Relaxed structures: Sr3ZrTi2O9

In Sr3ZrTi2O9, every Ti atom was replaced by Sn or Hf. Each began in the structure of Sr3ZrTi2O9, and the atoms and the lattice relaxed within its symmetry.

Sr3ZrTi2O9 (P4/mmm), unstable to distortion according to a learned potential, relaxed in PBE (SIESTA):
{"group": "P4/mmm", "cell": {"a": 4.042, "c": 12.026}, "sites": [["O", "1c", 0.5, 0.5, 0], ["O", "2e", 0, 0.5, 0.5], ["O", "2h", 0.5, 0.5, 0.323], ["O", "4i", 0, 0.5, 0.1621], ["Sr", "1a", 0, 0, 0], ["Sr", "2g", 0, 0, 0.3209], ["Ti", "2h", 0.5, 0.5, 0.1624], ["Zr", "1d", 0.5, 0.5, 0.5]]}

Sr3ZrSn2O9 (P4/mmm), unstable to distortion according to a learned potential, relaxed in r2SCAN (VASP):
{"group": "P4/mmm", "cell": {"a": 4.103, "c": 12.246}, "sites": [["O", "1c", 0.5, 0.5, 0], ["O", "2e", 0, 0.5, 0.5], ["O", "2h", 0.5, 0.5, 0.3304], ["O", "4i", 0, 0.5, 0.1657], ["Sn", "2h", 0.5, 0.5, 0.1654], ["Sr", "1a", 0, 0, 0], ["Sr", "2g", 0, 0, 0.3295], ["Zr", "1d", 0.5, 0.5, 0.5]]}

Sr3ZrSn2O9 (P4/mmm), unstable to distortion according to a learned potential, relaxed in PBEsol (VASP):
{"group": "P4/mmm", "cell": {"a": 4.097, "c": 12.215}, "sites": [["O", "1c", 0.5, 0.5, 0], ["O", "2e", 0, 0.5, 0.5], ["O", "2h", 0.5, 0.5, 0.3311], ["O", "4i", 0, 0.5, 0.1662], ["Sn", "2h", 0.5, 0.5, 0.1657], ["Sr", "1a", 0, 0, 0], ["Sr", "2g", 0, 0, 0.33], ["Zr", "1d", 0.5, 0.5, 0.5]]}

Sr3ZrSn2O9 (P4/mmm), unstable to distortion according to a learned potential, relaxed in PBE (SIESTA):
{"group": "P4/mmm", "cell": {"a": 4.16, "c": 12.412}, "sites": [["O", "1c", 0.5, 0.5, 0], ["O", "2e", 0, 0.5, 0.5], ["O", "2h", 0.5, 0.5, 0.3322], ["O", "4i", 0, 0.5, 0.1669], ["Sn", "2h", 0.5, 0.5, 0.1665], ["Sr", "1a", 0, 0, 0], ["Sr", "2g", 0, 0, 0.3298], ["Zr", "1d", 0.5, 0.5, 0.5]]}

Sr3ZrHf2O9 (P4/mmm), unstable to distortion according to a learned potential, relaxed in PBE (SIESTA):
{"group": "P4/mmm", "cell": {"a": 4.16, "c": 12.481}, "sites": [["Hf", "2h", 0.5, 0.5, 0.1662], ["O", "1c", 0.5, 0.5, 0], ["O", "2e", 0, 0.5, 0.5], ["O", "2h", 0.5, 0.5, 0.3322], ["O", "4i", 0, 0.5, 0.1662], ["Sr", "1a", 0, 0, 0], ["Sr", "2g", 0, 0, 0.3324], ["Zr", "1d", 0.5, 0.5, 0.5]]}

Sr3ZrHf2O9 (P4/mmm), held on the lattice of Sr3ZrTi2O9, relaxed in r2SCAN (VASP):
{"group": "P4/mmm", "cell": {"a": 4.011, "c": 11.938}, "sites": [["Hf", "2h", 0.5, 0.5, 0.166], ["O", "1c", 0.5, 0.5, 0], ["O", "2e", 0, 0.5, 0.5], ["O", "2h", 0.5, 0.5, 0.3319], ["O", "4i", 0, 0.5, 0.1661], ["Sr", "1a", 0, 0, 0], ["Sr", "2g", 0, 0, 0.3322], ["Zr", "1d", 0.5, 0.5, 0.5]]}

Sr3ZrHf2O9 (P4/mmm), held on the lattice of Sr3ZrTi2O9, relaxed in PBEsol (VASP):
{"group": "P4/mmm", "cell": {"a": 3.995, "c": 11.886}, "sites": [["Hf", "2h", 0.5, 0.5, 0.1661], ["O", "1c", 0.5, 0.5, 0], ["O", "2e", 0, 0.5, 0.5], ["O", "2h", 0.5, 0.5, 0.3322], ["O", "4i", 0, 0.5, 0.1662], ["Sr", "1a", 0, 0, 0], ["Sr", "2g", 0, 0, 0.3325], ["Zr", "1d", 0.5, 0.5, 0.5]]}

Sr3ZrHf2O9 (P4/mmm), held on the lattice of Sr3ZrTi2O9, relaxed in PBE (SIESTA):
{"group": "P4/mmm", "cell": {"a": 4.042, "c": 12.026}, "sites": [["Hf", "2h", 0.5, 0.5, 0.1663], ["O", "1c", 0.5, 0.5, 0], ["O", "2e", 0, 0.5, 0.5], ["O", "2h", 0.5, 0.5, 0.3325], ["O", "4i", 0, 0.5, 0.1664], ["Sr", "1a", 0, 0, 0], ["Sr", "2g", 0, 0, 0.3329], ["Zr", "1d", 0.5, 0.5, 0.5]]}
